Trigonal Sn2Ti2S3Te5 from first principles

Sn2Ti2S3Te5 was modelled from Mo2V2S3Te5 (P3m1; itself made from MoTe2 by substitution) by replacing V by Ti, then replacing Mo by Sn.

r2SCAN+rVV10: meta-GGA DFT (our DFT code), gave the structure
HSE06: hybrid DFT (our DFT code), at the r2SCAN+rVV10 geometry
rVV10: plane-wave DFT (our DFT code), relaxed for itself

Computing times, on virtual CPUs of a shared AMD EPYC server
Method | k-points | One run
r2SCAN+rVV10 (our DFT code) | 10×10×1 | 92 s on 1 CPU
r2SCAN+rVV10 (VASP) | 10×10×1 | not given
rVV10 (our DFT code) | 10×10×1 | 58 s on 1 CPU
OFR2 (VASP) | 10×10×1 | not given
r2SCAN (VASP) | 10×10×1 | not given
HSE06 (our DFT code) | 10×10×1 | 3.2 min on 6 CPUs
HSE12s+SOC (our DFT code) | 10×10×1 | 11 min on 16 CPUs
One run is the wall time to compute the 12-atom cell from scratch, at fixed geometry with those k-points, plus any analysis of its bands, orbitals and charges, which differs between methods.

A machine-learned potential finds that this structure, once disturbed, distorts and gains at least 78 meV per atom. The formation energy's elemental references include the S8 molecule. HSE06 tends to make a metal's bands too wide and its moments too large, so a GGA is often nearer to measurement. The density of states is a broadened average over interpolated bands, and can be 20% or more from the value at the Fermi level itself.

Property | r2SCAN+rVV10 | HSE06 | rVV10
Formation energy (eV/atom) | −0.477 | n/a | −0.404
Volume per atom (Å³) | 26.40 | n/a | 27.62
Density of states within 0.4 eV of E_F (states/eV per atom) | 0.54 | 0.35 | 0.69

It has no band gap in r2SCAN+rVV10, and the states at the Fermi level are mainly Te p and Ti d. It has none in HSE06 or HSE12s+SOC either.

data_Sn2Ti2S3Te5
_symmetry_space_group_name_H-M 'P3m1'
_symmetry_Int_Tables_number 156
_cell_length_a 3.655
_cell_length_b 3.655
_cell_length_c 27.389
_cell_angle_alpha 90
_cell_angle_beta 90
_cell_angle_gamma 120
loop_
_atom_site_label
_atom_site_fract_x
_atom_site_fract_y
_atom_site_fract_z
S1 0.3333 0.6667 0.4487
S2 0.6667 0.3333 0.6803
S3 0.3333 0.6667 0.9367
Ti1 0.3333 0.6667 0.1176
Ti2 0.3333 0.6667 0.6347
Sn1 0.6667 0.3333 0.3928
Sn2 0.6667 0.3333 0.8807
Te1 0.3333 0.6667 0.31
Te2 0.6667 0.3333 0.0525
Te3 0.6667 0.3333 0.183
Te4 0.3333 0.6667 0.7979
Te5 0.6667 0.3333 0.5652